SrIr2Sb2 (I4/mmm)

SrIr2Sb2 was derived from SrIr2As2 (I4/mmm) by replacing As by Sb.

r2SCAN: meta-GGA DFT (our DFT code), gave the structure
HSE06: hybrid DFT (our DFT code), relaxed for itself
PBEsol: plane-wave DFT (our DFT code), relaxed for itself
PET-OMat-S: machine-learned potential, relaxed for itself

Computing times, on virtual CPUs of a shared AMD EPYC server
Method | k-points | One run
r2SCAN (our DFT code) | 9×9×9 | 47 s on 1 CPU
r2SCAN (VASP) | 9×9×9 | not given
PBEsol (our DFT code) | 9×9×9 | 38 s on 1 CPU
revTPSS (VASP) | 9×9×9 | not given
TM (VASP) | 9×9×9 | not given
HISS (our DFT code) | 7×7×7 | 52 s on 4 CPUs
HSE06 (our DFT code) | 7×7×7 | 42 s on 4 CPUs
PET-OMat-S | n/a | under 1 s on 1 CPU
One run is the wall time to compute the 5-atom cell from scratch, at fixed geometry with those k-points, plus any analysis of its bands, orbitals and charges, which differs between methods.

A machine-learned potential finds that this structure, once disturbed, distorts and gains at least 7 meV per atom. HSE06 tends to make a metal's bands too wide and its moments too large, so a GGA is often nearer to measurement. The density of states is a broadened average over interpolated bands, and can be 20% or more from the value at the Fermi level itself.

The crystal is tetragonal (I4/mmm). Its primitive cell in extended XYZ format, in Å:
5
Lattice="-4.2228 0 0 0 4.2228 0 2.1114 -2.1114 -6.6306" pbc="T T T"
Sb -2.111 2.111 -1.785
Sb 0 0 -4.846
Sr 0 0 0
Ir -2.111 0 -3.315
Ir 0 2.111 -3.315

Property | Method and value
Formation energy (eV/atom) | r2SCAN gives −0.492, HSE06 gives −0.536, PBEsol gives −0.389, PET-OMat-S gives −0.414
Volume per atom (Å³) | r2SCAN gives 23.65, HSE06 gives 23.33, PBEsol gives 22.98, PET-OMat-S gives 24.07
Bulk modulus (GPa) | r2SCAN gives 77, PBEsol gives 80, PET-OMat-S gives 70
Density of states at E_F (states/eV per atom) | r2SCAN gives 0.40, HSE06 gives 0.34, PBEsol gives 0.42
Shear modulus (GPa) | r2SCAN gives 21, PBEsol gives 24, PET-OMat-S gives 19
Highest phonon at Γ (cm⁻¹) | HSE06 gives 212, PBEsol gives 207, PET-OMat-S gives 198

It has no band gap in r2SCAN. It has none in HISS or HSE06 either.

At 0 K, PBEsol finds no imaginary vibration at the zone centre, though local-orbital LDA in the program SIESTA finds almost no stiffness against one strain.